Relaxed structures: WO3

In WO3, a fraction x of the W atoms was replaced by Mo. Every composition used one cell of 12 atoms with 3 of these sites, and the atoms and the lattice relaxed.

WO3 (R-3m), relaxed in PBEsol (VASP):
{"group": "R-3m", "cell": {"a": 5.386, "c": 6.595}, "sites": [["O", "9d", 0, 0.5, 0.5], ["W", "3a", 0, 0, 0]]}

WO3 (started in R-3m), relaxed in PBE (SIESTA):
{"group": "Pm-3m", "cell": {"a": 3.836}, "sites": [["O", "3d", 0, 0, 0.5], ["W", "1a", 0, 0, 0]]}

MoO3 (R-3m), relaxed in PBEsol (VASP):
{"group": "R-3m", "cell": {"a": 5.361, "c": 6.563}, "sites": [["Mo", "3a", 0, 0, 0], ["O", "9d", 0, 0.5, 0.5]]}
